Relaxed structures: ZrTe2

In ZrTe2, every Zr atom was replaced by Ti, Sn or Hf. Each began in the structure of ZrTe2, and the atoms and the lattice relaxed within its symmetry.

TiTe2 (P63mc), relaxed in r2SCAN+D3(BJ) (VASP):
{"group": "P6_3mc", "cell": {"a": 3.765, "c": 13.434}, "sites": [["Te", "2a", 0, 0, 0.1273], ["Te", "2b", "1/3", "2/3", 0.8732], ["Ti", "2b", "1/3", "2/3", 0.4998]]}

TiTe2 (P63mc), held on the lattice of ZrTe2, relaxed in r2SCAN+D3(BJ) (VASP):
{"group": "P6_3mc", "cell": {"a": 3.986, "c": 13.732}, "sites": [["Te", "2a", 0, 0, 0.1185], ["Te", "2b", "1/3", "2/3", 0.8819], ["Ti", "2b", "1/3", "2/3", 0.4999]]}

TiTe2 (P63mc), held on the lattice of ZrTe2, relaxed in rev-vdW-DF2 (VASP):
{"group": "P6_3mc", "cell": {"a": 3.929, "c": 13.654}, "sites": [["Te", "2a", 0, 0, 0.122], ["Te", "2b", "1/3", "2/3", 0.8785], ["Ti", "2b", "1/3", "2/3", 0.4998]]}
